Relaxed structures from a DFT study of Ta on Nb's site in Nb2O5 (C2/c)

They can include metastable forms and reference structures, such as a clean host or a free molecule. Learned potentials proposed many of the starting structures, and made any amorphous part.

A periodic cell (Nb19O50Ta), relaxed in r2SCAN:
70
Lattice="6.3972 -7.3394 0.0298 -7.8231 -2.4465 5.3619 -4.9713 -7.3394 -5.4214" pbc="T T T"
Nb -0.703 -13.505 -4.05
Nb -3.541 -11.06 -4.067
O -5.309 -6.874 -4.086
Ta -3.528 -6.14 -4.045
O -1.736 -15.039 -3.403
O -1.742 -10.144 -3.396
O 2.138 -11.964 -2.876
O -4.263 -9.52 -2.897
O -7.103 -10.057 -2.557
O -0.702 -12.507 -2.525
O -0.706 -7.608 -2.522
O -3.232 -6.975 -2.051
O -3.231 -11.884 -2.02
O 3.164 -9.428 -1.995
Nb -4.266 -13.433 -1.363
O -6.041 -12.679 -1.379
Nb -1.437 -10.976 -1.356
O 0.353 -10.244 -1.351
Nb -7.824 -8.521 -1.385
Nb -4.252 -8.52 -1.375
O -6.035 -7.793 -1.382
Nb 2.138 -10.959 -1.344
Nb -1.42 -6.074 -1.349
Nb 2.148 -6.069 -1.343
O 0.361 -5.342 -1.345
O -2.438 -14.314 -0.706
O -8.848 -11.869 -0.732
O -2.448 -9.424 -0.706
O 3.951 -6.978 -0.675
O -2.451 -4.534 -0.709
O -4.961 -14.955 -0.208
O -4.975 -10.062 -0.213
O 1.426 -7.618 -0.182
O -4.973 -5.17 -0.211
O 1.428 -2.725 -0.172
O -7.82 -14.398 0.148
O -7.82 -9.506 0.147
O -1.423 -11.953 0.183
O -1.428 -7.062 0.178
O -1.424 -2.17 0.176
O -10.351 -10.137 0.65
O -3.946 -12.589 0.676
O -3.947 -7.699 0.669
O 2.457 -5.257 0.702
O -3.948 -2.81 0.666
O -6.762 -11.772 1.313
Nb -4.977 -11.051 1.317
Nb -8.553 -11.048 1.31
O -0.357 -9.331 1.343
Nb -2.146 -8.611 1.345
O -6.754 -6.888 1.316
Nb -8.539 -6.159 1.309
Nb -4.97 -6.156 1.321
O -0.358 -4.443 1.342
Nb -2.143 -3.717 1.341
Nb 1.428 -8.603 1.35
O -3.169 -10.145 1.992
O -9.569 -7.703 1.957
O -3.168 -5.251 1.992
O -5.687 -9.514 2.493
O 0.71 -7.07 2.516
O -5.691 -4.621 2.497
O -8.532 -5.168 2.838
O -2.134 -7.609 2.867
O -4.656 -6.979 3.366
O -4.654 -2.089 3.365
Nb -2.853 -10.969 4.037
O -1.069 -10.239 4.038
Nb -2.853 -6.071 4.04
Nb -5.682 -3.621 4.022

A periodic cell (Nb19O50Ta, charge +2), relaxed in r2SCAN:
70
Lattice="6.3972 -7.3394 0.0298 -7.8231 -2.4465 5.3619 -4.9713 -7.3394 -5.4214" pbc="T T T"
Nb -0.782 -13.494 -4.054
Nb -3.539 -11.033 -4.073
O -5.37 -6.888 -4.076
Ta -3.605 -6.303 -4.14
O -1.757 -15.055 -3.383
O -1.733 -10.141 -3.396
O 2.85 -11.892 -2.97
O -4.268 -9.52 -2.906
O -0.761 -7.514 -2.619
O -0.713 -12.538 -2.511
O -7.112 -10.061 -2.525
O -3.261 -6.985 -2.086
O -3.195 -11.894 -1.991
O 3.156 -9.409 -1.973
O 0.443 -10.379 -1.506
O -6.062 -12.685 -1.374
Nb -1.444 -10.933 -1.434
Nb -7.835 -8.51 -1.386
Nb -4.279 -8.522 -1.376
O -6.049 -7.793 -1.381
Nb 2.115 -6.064 -1.352
O 0.312 -5.37 -1.367
Nb -4.298 -13.414 -1.311
Nb -1.45 -6.134 -1.29
Nb 2.234 -10.871 -1.122
O -8.862 -11.879 -0.734
O -2.414 -9.412 -0.735
O 3.925 -6.986 -0.679
O -2.465 -14.327 -0.635
O -2.428 -4.563 -0.615
O -4.956 -5.249 -0.304
O -4.987 -14.992 -0.219
O -4.96 -10.066 -0.213
O 1.407 -7.628 -0.181
O 1.419 -2.751 -0.202
O -7.811 -9.523 0.137
O -7.832 -14.4 0.165
O -1.359 -11.845 0.212
O -1.395 -7.096 0.226
O -1.449 -2.193 0.21
O -3.934 -12.554 0.641
O -10.351 -10.169 0.603
O -3.974 -2.825 0.65
O -3.935 -7.722 0.662
O 2.437 -5.263 0.698
Nb -8.465 -5.946 1.221
O -6.749 -11.807 1.326
Nb -8.503 -11.053 1.26
Nb -4.982 -11.021 1.337
O -0.362 -9.361 1.344
O -6.793 -6.894 1.302
Nb -4.976 -6.175 1.278
Nb -2.158 -8.643 1.369
Nb 1.363 -8.518 1.405
O -0.328 -4.481 1.4
Nb -2.085 -3.754 1.398
O -3.176 -10.164 2.015
O -3.192 -5.262 1.986
O -9.95 -7.445 2.132
O -5.705 -4.633 2.423
O -5.716 -9.511 2.479
O 0.686 -7.045 2.528
O -2.138 -7.634 2.884
O -8.537 -5.146 2.852
O -4.676 -6.99 3.353
O -4.664 -2.101 3.356
Nb -2.875 -6.107 4.035
Nb -5.671 -3.661 3.965
Nb -2.841 -10.961 4.084
O -1.054 -10.252 4.081

A periodic cell (Nb47O120Ta), relaxed in r2SCAN:
168
Lattice="-12.7944 0 -0.0595 -3.5454 7.3394 -10.813 -3.5454 -7.3394 -10.813" pbc="T T T"
O -17.444 -0.345 -20.976
O -7.422 0.473 -20.284
O -10.254 -0.361 -19.633
O -12.779 0.274 -19.134
O -15.625 -0.272 -18.778
O -11.749 -2.087 -18.258
O -18.15 0.366 -18.312
Nb -9.947 -1.182 -17.587
Nb -6.375 -1.181 -17.579
O -8.158 -0.455 -17.583
Nb -16.338 1.265 -17.613
Nb -12.77 1.262 -17.602
O -14.557 1.993 -17.608
O -17.367 -2.081 -16.969
O -17.366 2.805 -16.968
O -10.968 0.361 -16.932
O -7.094 -2.724 -16.416
O -13.491 -0.282 -16.436
O -7.093 2.167 -16.417
O -9.941 -2.168 -16.055
O -16.341 0.278 -16.084
O -9.941 2.722 -16.053
O -12.463 -2.811 -15.563
O -12.465 2.085 -15.558
O -6.066 -0.36 -15.537
O -8.875 -4.44 -14.889
Nb -10.662 -3.715 -14.89
Nb -7.091 -3.714 -14.883
O -15.276 -1.994 -14.918
Nb -17.059 -1.27 -14.918
Nb -13.488 -1.274 -14.904
O -8.876 0.455 -14.886
Nb -10.664 1.179 -14.885
Nb -7.091 1.181 -14.883
O -15.273 2.9 -14.917
Nb -17.058 3.625 -14.919
Nb -13.487 3.63 -14.908
O -5.289 -2.807 -14.212
O -11.685 -0.362 -14.237
O -5.288 2.085 -14.212
O -11.683 4.532 -14.238
O -14.208 -4.625 -13.749
O -7.81 -2.172 -13.718
O -14.207 0.273 -13.745
O -7.809 2.721 -13.718
O -14.206 5.169 -13.741
O -17.051 -5.168 -13.39
O -10.652 -2.724 -13.36
O -17.052 -0.275 -13.391
O -10.654 2.172 -13.356
O -17.051 4.616 -13.39
O -13.177 -2.097 -12.86
O -13.176 2.807 -12.864
O -6.778 -4.533 -12.838
O -6.78 0.359 -12.838
O -6.778 5.251 -12.837
Nb -11.37 -6.072 -12.194
Nb -7.798 -6.073 -12.184
O -9.582 -5.348 -12.189
Nb -14.208 -3.649 -12.208
Nb -4.975 -3.627 -12.162
O -15.987 -2.9 -12.219
Nb -11.381 -1.188 -12.193
Nb -7.805 -1.181 -12.186
O -9.592 -0.46 -12.189
Nb -14.198 1.266 -12.216
Nb -4.976 1.265 -12.164
O -15.985 1.991 -12.22
Nb -11.375 3.715 -12.19
Nb -7.802 3.713 -12.186
O -9.587 4.438 -12.188
Nb -14.199 6.167 -12.213
Nb -4.975 6.158 -12.164
O -12.383 -4.529 -11.541
O -6 -2.083 -11.515
O -12.396 0.361 -11.543
O -5.999 2.808 -11.515
O -12.398 5.258 -11.541
O -14.919 -0.278 -11.053
O -14.918 4.618 -11.05
O -14.904 -5.172 -11.036
O -8.519 -2.729 -11.022
O -8.521 2.166 -11.024
O -8.519 7.06 -11.022
O -11.366 -7.058 -10.662
O -11.364 -2.169 -10.656
O -11.368 2.726 -10.66
O -4.969 -4.613 -10.63
O -4.971 0.278 -10.633
O -4.97 5.172 -10.632
O -13.885 -2.807 -10.164
O -13.889 2.083 -10.17
O -7.486 -5.258 -10.138
O -7.493 -0.364 -10.141
O -7.494 4.53 -10.14
Nb -5.674 -6.166 -9.469
Ta -14.896 -6.145 -9.491
O -10.3 -4.441 -9.492
Nb -12.082 -3.712 -9.503
Nb -8.51 -3.719 -9.493
O -3.903 -1.994 -9.464
Nb -14.911 -1.267 -9.524
Nb -5.689 -1.27 -9.47
O -10.3 0.453 -9.495
Nb -12.086 1.178 -9.499
Nb -8.515 1.179 -9.492
O -3.904 2.901 -9.466
Nb -14.911 3.625 -9.523
Nb -5.691 3.626 -9.47
O -10.306 5.355 -9.495
Nb -12.095 6.08 -9.5
Nb -8.518 6.073 -9.49
O -13.119 -5.258 -8.854
O -6.71 -2.81 -8.818
O -13.109 -0.361 -8.847
O -6.712 2.085 -8.82
O -13.112 4.536 -8.848
O -2.829 -4.626 -8.3
O -9.232 -2.177 -8.325
O -2.837 0.273 -8.295
O -9.234 2.72 -8.326
O -2.84 5.165 -8.293
O -12.078 -2.726 -7.968
O -12.078 2.171 -7.969
O -5.675 -5.171 -7.938
O -5.681 -0.277 -7.94
O -5.681 4.617 -7.938
O -14.601 -2.09 -7.473
O -14.601 2.807 -7.475
O -8.203 -4.538 -7.443
O -8.203 0.358 -7.446
Nb -6.403 -3.634 -6.773
Nb -2.829 -3.627 -6.766
O -4.612 -2.905 -6.77
Nb -12.796 -1.181 -6.802
Nb -9.223 -1.183 -6.796
O -11.01 -0.458 -6.799
Nb -6.401 1.264 -6.773
Nb -2.829 1.267 -6.765
O -4.614 1.991 -6.769
Nb -12.797 3.712 -6.803
Nb -9.227 3.712 -6.795
O -11.012 4.438 -6.798
O -13.82 0.361 -6.153
O -7.421 -2.089 -6.123
O -7.423 2.808 -6.125
O -9.945 -2.726 -5.629
O -3.548 -0.28 -5.603
O -9.945 2.166 -5.633
O -12.793 -2.171 -5.272
O -12.794 2.725 -5.272
O -6.395 0.277 -5.242
O -8.917 -0.364 -4.75
O -2.522 -2.812 -4.725
O -2.522 2.083 -4.72
O -5.329 -1.994 -4.076
Nb -7.116 -1.268 -4.077
Nb -3.544 -1.265 -4.069
O -11.728 0.452 -4.107
Nb -13.512 1.179 -4.106
Nb -9.942 1.18 -4.1
O -1.741 -0.362 -3.399
O -8.137 2.084 -3.429
O -4.262 0.274 -2.902
O -7.104 -0.276 -2.548
O -9.626 0.36 -2.054
O -12.441 -0.454 -1.412
O -2.449 0.362 -0.701

A periodic cell (Nb47O120Ta, charge +2), relaxed in r2SCAN:
168
Lattice="-12.7944 0 -0.0595 -3.5454 7.3394 -10.813 -3.5454 -7.3394 -10.813" pbc="T T T"
O -17.436 -0.375 -21.016
O -7.489 0.458 -20.275
O -10.27 -0.375 -19.635
O -12.781 0.274 -19.143
O -15.673 -0.164 -18.876
O -11.747 -2.087 -18.258
O -18.172 0.365 -18.34
Nb -9.948 -1.197 -17.579
Nb -6.38 -1.2 -17.578
O -8.16 -0.474 -17.584
Nb -16.345 1.212 -17.552
Nb -12.781 1.249 -17.608
O -14.58 1.972 -17.621
O -17.359 -2.074 -16.966
O -10.968 0.359 -16.94
O -17.315 2.792 -16.881
O -7.048 2.114 -16.506
O -7.091 -2.734 -16.413
O -13.491 -0.278 -16.434
O -9.915 2.742 -16.065
O -9.938 -2.168 -16.038
O -16.297 0.251 -16.035
O -12.462 -2.806 -15.555
O -12.434 2.083 -15.576
O -6.045 -0.362 -15.537
O -8.883 -4.446 -14.88
Nb -10.667 -3.71 -14.882
Nb -7.104 -3.721 -14.879
O -15.279 -2.015 -14.908
Nb -17.074 -1.304 -14.893
Nb -13.508 -1.282 -14.904
O -8.853 0.468 -14.914
Nb -10.635 1.19 -14.916
Nb -7.064 1.194 -14.919
O -15.211 2.875 -14.88
Nb -16.961 3.607 -14.883
Nb -13.424 3.638 -14.928
O -5.297 -2.831 -14.198
O -11.671 -0.362 -14.239
O -5.269 2.099 -14.222
O -11.663 4.541 -14.249
O -7.784 2.738 -13.765
O -14.202 5.176 -13.793
O -14.197 -4.626 -13.737
O -7.807 -2.171 -13.717
O -14.19 0.273 -13.744
O -17.057 -5.176 -13.368
O -17.056 -0.293 -13.378
O -10.639 2.171 -13.378
O -17.03 4.631 -13.377
O -10.651 -2.728 -13.34
O -13.168 -2.106 -12.857
O -6.777 0.365 -12.858
O -13.153 2.822 -12.872
O -6.768 5.258 -12.851
O -6.79 -4.535 -12.822
Nb -11.372 -1.108 -12.29
Nb -14.193 6.137 -12.253
Nb -11.387 -6.065 -12.193
Nb -7.822 -6.058 -12.172
O -9.598 -5.334 -12.182
Nb -14.222 -3.654 -12.192
O -15.993 -2.908 -12.222
Nb -7.787 -1.173 -12.194
O -9.589 -0.439 -12.22
Nb -14.202 1.296 -12.233
Nb -4.977 1.262 -12.17
O -15.99 2.005 -12.244
Nb -11.349 3.71 -12.203
Nb -7.784 3.701 -12.212
O -9.567 4.44 -12.207
Nb -4.968 6.167 -12.163
Nb -4.982 -3.636 -12.147
O -12.39 0.378 -11.565
O -12.404 -4.534 -11.472
O -6.008 -2.086 -11.521
O -5.994 2.811 -11.526
O -12.382 5.261 -11.541
O -14.928 -0.237 -11.059
O -14.902 4.607 -11.074
O -14.927 -5.208 -11.047
O -8.54 -2.717 -11.02
O -8.511 2.167 -11.048
O -8.524 7.06 -11.026
O -11.358 -7.074 -10.68
O -11.347 2.734 -10.668
O -4.97 -4.608 -10.604
O -11.309 -2.048 -10.639
O -4.974 0.283 -10.633
O -4.971 5.181 -10.632
O -13.884 -2.744 -10.204
O -13.875 2.097 -10.181
O -7.487 4.528 -10.155
O -7.517 -5.255 -10.143
O -7.492 -0.359 -10.149
Ta -14.971 -6.299 -9.577
Nb -12.021 -3.463 -9.601
Nb -5.758 -6.151 -9.483
O -10.348 -4.425 -9.485
Nb -8.543 -3.69 -9.484
O -3.896 -1.98 -9.479
Nb -5.69 -1.261 -9.472
Nb -14.927 -1.207 -9.525
O -10.292 0.473 -9.497
Nb -12.077 1.198 -9.497
Nb -8.507 1.194 -9.505
O -3.893 2.907 -9.475
Nb -14.905 3.632 -9.532
Nb -5.681 3.628 -9.475
O -10.294 5.332 -9.47
Nb -12.056 6.051 -9.528
Nb -8.497 6.061 -9.498
O -6.718 -2.816 -8.836
O -13.101 -0.339 -8.838
O -6.702 2.086 -8.826
O -13.102 4.551 -8.849
O -13.496 -4.979 -8.679
O -14.899 -4.547 -8.439
O -9.236 -2.158 -8.33
O -2.837 0.308 -8.3
O -9.223 2.731 -8.333
O -2.836 5.179 -8.312
O -12.08 -2.679 -7.957
O -12.068 2.184 -7.966
O -5.687 -5.201 -7.938
O -5.677 -0.286 -7.933
O -5.683 4.609 -7.937
O -14.601 -2.037 -7.453
O -8.192 0.37 -7.452
O -14.593 2.823 -7.477
O -8.188 -4.534 -7.439
O -4.519 -3.04 -6.914
Nb -6.41 -3.637 -6.797
Nb -9.203 -1.163 -6.793
Nb -12.772 -1.143 -6.778
O -10.988 -0.433 -6.78
Nb -6.397 1.277 -6.78
Nb -2.821 1.295 -6.76
O -4.608 1.999 -6.764
Nb -12.787 3.721 -6.798
Nb -9.225 3.712 -6.797
O -11.009 4.456 -6.799
Nb -2.728 -3.511 -6.556
O -7.387 -2.08 -6.147
O -13.814 0.381 -6.148
O -7.423 2.81 -6.119
O -9.917 -2.729 -5.653
O -3.536 -0.282 -5.604
O -9.945 2.172 -5.63
O -12.796 -2.168 -5.258
O -12.791 2.738 -5.26
O -6.384 0.289 -5.246
O -8.898 -0.361 -4.752
O -2.521 -2.813 -4.747
O -2.523 2.082 -4.714
O -5.308 -1.992 -4.111
Nb -7.098 -1.24 -4.081
O -11.724 0.455 -4.101
Nb -13.502 1.198 -4.1
Nb -9.94 1.185 -4.099
Nb -3.567 -1.18 -4.024
O -1.735 -0.356 -3.398
O -8.139 2.086 -3.414
O -4.295 0.307 -2.926
O -7.083 -0.271 -2.544
O -9.617 0.351 -2.057
O -12.424 -0.452 -1.386
O -2.468 0.367 -0.717

A periodic cell (Nb19O50Ta, charge +2), relaxed in HSE06:
70
Lattice="6.3972 -7.3394 0.0298 -7.8231 -2.4465 5.3619 -4.9713 -7.3394 -5.4214" pbc="T T T"
Nb -0.809 -13.491 -4.069
Nb -3.519 -11.029 -4.05
O -5.389 -6.809 -4.084
Ta -3.605 -6.29 -4.136
O -1.762 -15.022 -3.372
O -1.716 -10.114 -3.383
O 2.87 -11.929 -2.94
O -4.231 -9.534 -2.841
O -0.799 -7.494 -2.679
O -0.746 -12.515 -2.586
O -7.151 -10.044 -2.61
O -3.276 -7.018 -2.072
O -3.188 -11.912 -1.983
O 3.151 -9.445 -1.973
Nb -1.456 -10.941 -1.453
O 0.458 -10.469 -1.482
O -6.054 -12.783 -1.371
Nb -7.849 -8.519 -1.403
Nb -4.268 -8.532 -1.366
O -6.052 -7.899 -1.384
O 0.317 -5.471 -1.361
Nb -4.286 -13.428 -1.297
Nb -1.462 -6.134 -1.311
Nb 2.132 -6.076 -1.341
Nb 2.241 -10.86 -1.101
O -8.852 -11.905 -0.725
O -2.406 -9.456 -0.735
O 3.931 -7.019 -0.673
O -2.446 -14.349 -0.63
O -2.428 -4.58 -0.613
O -4.953 -14.981 -0.196
O -4.919 -5.231 -0.212
O -4.933 -10.05 -0.144
O 1.435 -7.606 -0.1
O 1.458 -2.744 -0.123
O -7.865 -14.416 0.094
O -7.859 -9.535 0.066
O -1.448 -7.108 0.149
O -1.473 -2.207 0.137
O -1.383 -11.861 0.151
O -3.941 -12.531 0.633
O -10.356 -10.164 0.593
O -3.986 -2.801 0.62
O -3.945 -7.703 0.659
O 2.437 -5.24 0.696
Nb -8.46 -5.925 1.187
O -6.754 -11.686 1.326
Nb -8.522 -11.033 1.256
Nb -4.964 -11.017 1.345
O -6.778 -6.786 1.303
Nb -4.948 -6.167 1.305
O -0.371 -9.252 1.354
Nb -2.182 -8.628 1.358
Nb 1.365 -8.505 1.429
O -0.326 -4.384 1.401
Nb -2.089 -3.748 1.373
O -3.174 -10.134 2.017
O -3.173 -5.238 1.992
O -9.974 -7.442 2.152
O -5.674 -9.53 2.549
O -5.657 -4.65 2.508
O 0.726 -7.052 2.586
O -2.176 -7.619 2.819
O -8.568 -5.123 2.769
O -4.673 -2.126 3.347
O -4.677 -7.022 3.36
Nb -2.885 -6.109 4.027
Nb -5.65 -3.666 3.99
Nb -2.85 -10.969 4.068
O -1.055 -10.355 4.078

A periodic cell (Nb19O50Ta), relaxed in HSE06:
70
Lattice="6.3972 -7.3394 0.0298 -7.8231 -2.4465 5.3619 -4.9713 -7.3394 -5.4214" pbc="T T T"
Nb -0.724 -13.495 -4.064
Nb -3.529 -11.049 -4.054
O -5.327 -6.78 -4.082
Ta -3.519 -6.136 -4.032
O -1.731 -15.012 -3.398
O -1.735 -10.116 -3.394
O 2.171 -11.972 -2.803
O -4.227 -9.531 -2.829
O -0.742 -12.492 -2.592
O -7.141 -10.043 -2.623
O -0.746 -7.594 -2.59
O -3.234 -11.906 -2.025
O 3.158 -9.454 -1.997
O -3.239 -7.003 -2.044
Nb -4.253 -13.438 -1.353
O -6.043 -12.782 -1.384
Nb -1.45 -10.982 -1.371
O 0.356 -10.349 -1.351
Nb -7.839 -8.529 -1.398
Nb -4.241 -8.531 -1.358
O -6.036 -7.9 -1.379
Nb -1.431 -6.08 -1.362
Nb 2.153 -10.965 -1.324
Nb 2.163 -6.08 -1.331
O 0.362 -5.449 -1.345
O -2.432 -14.342 -0.701
O -8.841 -11.898 -0.728
O -2.444 -9.452 -0.701
O 3.954 -7.006 -0.671
O -2.444 -4.561 -0.702
O -4.929 -14.93 -0.159
O -4.938 -10.049 -0.142
O 1.462 -7.605 -0.115
O -4.937 -5.156 -0.142
O 1.463 -2.712 -0.106
O -7.858 -14.413 0.079
O -1.458 -11.965 0.114
O -7.856 -9.52 0.079
O -1.461 -7.076 0.109
O -1.46 -2.184 0.108
O -10.35 -10.121 0.639
O -3.95 -12.56 0.671
O -3.951 -7.672 0.665
O 2.446 -5.229 0.696
O -3.953 -2.782 0.663
O -6.758 -11.67 1.314
Nb -8.56 -11.043 1.297
Nb -4.96 -11.043 1.334
O -0.357 -9.225 1.344
Nb -2.158 -8.602 1.33
O -6.754 -6.778 1.316
Nb -8.55 -6.146 1.293
Nb -4.954 -6.148 1.335
O -0.358 -4.335 1.342
Nb -2.156 -3.707 1.327
Nb 1.441 -8.592 1.365
O -3.159 -10.118 1.997
O -9.559 -7.672 1.965
O -3.161 -5.224 1.995
O -5.65 -9.528 2.559
O 0.747 -7.08 2.58
O -5.651 -4.637 2.562
O -2.171 -7.596 2.799
O -8.569 -5.153 2.771
O -4.661 -7.008 3.361
O -4.661 -2.117 3.362
Nb -2.866 -10.977 4.024
O -1.068 -10.348 4.041
Nb -2.865 -6.081 4.025
Nb -5.665 -3.633 4.035

A periodic cell (Nb19O50Ta, charge +1, net moment 1 μB), relaxed in HSE06:
70
Lattice="6.3972 -7.3394 0.0298 -7.8231 -2.4465 5.3619 -4.9713 -7.3394 -5.4214" pbc="T T T"
Nb -0.747 -13.494 -4.07
Nb -3.525 -11.045 -4.054
O -5.342 -6.79 -4.064
Ta -3.621 -5.972 -3.931
O -1.732 -15.021 -3.37
O -1.725 -10.109 -3.399
O 2.121 -11.888 -2.803
O -4.231 -9.529 -2.84
O -0.745 -12.484 -2.601
O -7.149 -10.058 -2.616
O -0.727 -7.611 -2.587
O -3.256 -7 -2.071
O -3.232 -11.9 -2.036
O 3.168 -9.444 -1.972
Nb -4.252 -13.43 -1.355
O -6.042 -12.795 -1.384
Nb -1.452 -10.989 -1.367
Nb -7.855 -8.534 -1.406
Nb -4.238 -8.538 -1.369
Nb -1.416 -6.08 -1.374
Nb 2.147 -10.896 -1.252
O 0.355 -10.323 -1.335
O -6.06 -7.94 -1.343
Nb 2.171 -6.085 -1.347
O 0.369 -5.447 -1.345
O -2.431 -14.349 -0.713
O -8.843 -11.907 -0.73
O -2.458 -9.461 -0.712
O 3.956 -7.007 -0.668
O -2.444 -4.566 -0.711
O -4.942 -10.068 -0.155
O -4.934 -5.166 -0.166
O -4.922 -14.927 -0.145
O 1.467 -7.603 -0.113
O 1.48 -2.65 -0.081
O -7.856 -14.42 0.076
O -1.451 -11.971 0.113
O -7.999 -9.545 0.1
O -1.463 -7.088 0.095
O -1.451 -2.186 0.121
O -10.336 -10.092 0.64
O -3.946 -7.691 0.645
O -3.928 -12.568 0.66
O 2.445 -5.221 0.692
O -3.952 -2.784 0.662
O -6.698 -11.715 1.341
Nb -8.455 -11.097 1.328
Nb -4.893 -11.033 1.331
O -0.352 -9.237 1.336
Nb -2.142 -8.596 1.319
O -6.748 -6.798 1.304
Nb -8.53 -6.155 1.296
Nb -4.94 -6.173 1.3
O -0.344 -4.341 1.338
Nb -2.143 -3.716 1.329
Nb 1.429 -8.575 1.373
O -3.148 -10.126 1.995
O -9.566 -7.678 1.972
O -3.166 -5.231 1.982
O -5.646 -9.529 2.544
O -5.674 -4.653 2.498
O 0.744 -7.082 2.58
O -2.169 -7.601 2.789
O -8.566 -5.161 2.772
O -4.66 -7.009 3.349
O -4.674 -2.136 3.348
Nb -2.844 -10.976 4.04
O -1.051 -10.355 4.032
Nb -2.869 -6.091 4.016
Nb -5.658 -3.677 3.964

A periodic cell (Nb19O50Ta, charge +2), relaxed in DD-RSH-CAM:
70
Lattice="6.3972 -7.3394 0.0298 -7.8231 -2.4465 5.3619 -4.9713 -7.3394 -5.4214" pbc="T T T"
O 1.009 -14.109 -4.053
Nb -0.814 -13.486 -4.078
Ta -3.601 -6.285 -4.129
Nb -3.514 -11.024 -4.041
O -1.763 -15.008 -3.365
O -1.712 -10.103 -3.376
O 2.876 -11.942 -2.93
O -4.215 -9.544 -2.821
O -0.818 -7.481 -2.703
O -0.763 -12.502 -2.611
O -7.168 -10.034 -2.638
O -3.284 -7.03 -2.073
O -3.187 -11.919 -1.985
O 3.152 -9.458 -1.978
Nb -1.458 -10.945 -1.464
O 0.46 -10.499 -1.473
O -6.053 -12.822 -1.367
Nb -7.853 -8.526 -1.414
Nb -4.265 -8.542 -1.359
O -6.054 -7.94 -1.386
O 0.317 -5.511 -1.358
Nb -4.283 -13.435 -1.286
Nb -1.468 -6.139 -1.322
Nb 2.136 -6.085 -1.333
Nb 2.241 -10.862 -1.094
O -8.85 -11.915 -0.719
O -2.405 -9.47 -0.732
O 3.933 -7.031 -0.666
O -2.44 -14.355 -0.625
O -2.43 -4.588 -0.61
O -4.934 -14.977 -0.177
O -4.901 -5.219 -0.183
O -4.919 -10.042 -0.121
O 1.449 -7.594 -0.073
O 1.475 -2.738 -0.098
O -7.879 -9.542 0.042
O -7.881 -14.425 0.071
O -1.396 -11.865 0.131
O -1.47 -7.116 0.122
O -1.485 -2.217 0.114
O -3.942 -12.524 0.629
O -10.36 -10.158 0.586
O -3.987 -2.79 0.608
O -3.947 -7.695 0.653
O 2.438 -5.231 0.693
Nb -8.527 -11.023 1.247
Nb -8.457 -5.913 1.172
O -6.756 -11.641 1.327
O -6.77 -6.744 1.3
Nb -4.94 -6.16 1.317
Nb -4.959 -11.011 1.354
O -0.375 -9.208 1.358
Nb -2.19 -8.62 1.35
Nb 1.365 -8.496 1.44
O -0.325 -4.349 1.402
Nb -2.088 -3.743 1.363
O -3.173 -10.123 2.021
O -3.167 -5.228 1.997
O -9.979 -7.45 2.163
O -5.639 -4.659 2.534
O -5.657 -9.54 2.572
O 0.743 -7.058 2.609
O -8.582 -5.115 2.743
O -2.194 -7.61 2.797
O -4.676 -2.135 3.34
O -4.679 -7.034 3.358
Nb -2.889 -6.116 4.021
Nb -5.646 -3.672 4
O -7.453 -3.054 4.048
Nb -2.853 -10.978 4.058

A periodic cell (Nb19O50Ta), relaxed in DD-RSH-CAM:
70
Lattice="6.3972 -7.3394 0.0298 -7.8231 -2.4465 5.3619 -4.9713 -7.3394 -5.4214" pbc="T T T"
Nb -0.731 -13.488 -4.072
O -5.329 -6.742 -4.081
Nb -3.523 -11.042 -4.046
Ta -3.514 -6.13 -4.024
O -1.729 -15.001 -3.393
O -1.732 -10.105 -3.389
O 2.186 -11.98 -2.781
O -4.211 -9.539 -2.807
O -0.758 -12.483 -2.614
O -7.157 -10.035 -2.646
O -0.762 -7.586 -2.613
O -3.236 -11.916 -2.03
O 3.155 -9.465 -2.002
O -3.242 -7.014 -2.049
O -6.044 -12.822 -1.385
Nb -1.455 -10.989 -1.379
O 0.356 -10.388 -1.351
Nb -7.844 -8.536 -1.406
O -6.036 -7.94 -1.378
Nb -1.436 -6.087 -1.37
Nb -4.248 -13.445 -1.345
Nb 2.158 -10.972 -1.316
Nb -4.236 -8.538 -1.349
Nb 2.169 -6.087 -1.322
O 0.362 -5.489 -1.345
O -2.429 -14.353 -0.696
O -8.838 -11.909 -0.724
O -2.442 -9.463 -0.696
O 3.957 -7.017 -0.666
O -2.441 -4.572 -0.697
O -4.913 -14.92 -0.139
O -4.922 -10.04 -0.119
O 1.478 -7.597 -0.092
O -4.921 -5.148 -0.119
O 1.479 -2.703 -0.084
O -7.874 -14.422 0.056
O -1.474 -11.973 0.091
O -7.872 -9.529 0.057
O -1.476 -7.084 0.086
O -1.476 -2.192 0.086
O -10.351 -10.111 0.633
O -3.953 -12.549 0.665
O -3.954 -7.661 0.66
O 2.443 -5.218 0.691
O -3.956 -2.771 0.658
O -6.757 -11.631 1.314
Nb -8.565 -11.036 1.289
Nb -4.955 -11.037 1.342
O -0.357 -9.186 1.344
Nb -2.163 -8.595 1.322
O -6.754 -6.738 1.316
Nb -8.556 -6.139 1.284
Nb -4.949 -6.142 1.344
O -0.357 -4.295 1.343
Nb -2.162 -3.7 1.319
Nb 1.446 -8.585 1.374
O -3.156 -10.106 2.003
O -9.556 -7.661 1.97
O -3.159 -5.213 2
O -5.634 -9.536 2.581
O 0.763 -7.088 2.602
O -5.635 -4.646 2.585
O -8.585 -5.144 2.748
O -2.187 -7.588 2.777
O -4.664 -7.019 3.356
O -4.664 -2.128 3.357
Nb -2.871 -10.984 4.016
O -1.068 -10.388 4.042
Nb -2.87 -6.088 4.016
Nb -5.659 -3.64 4.043
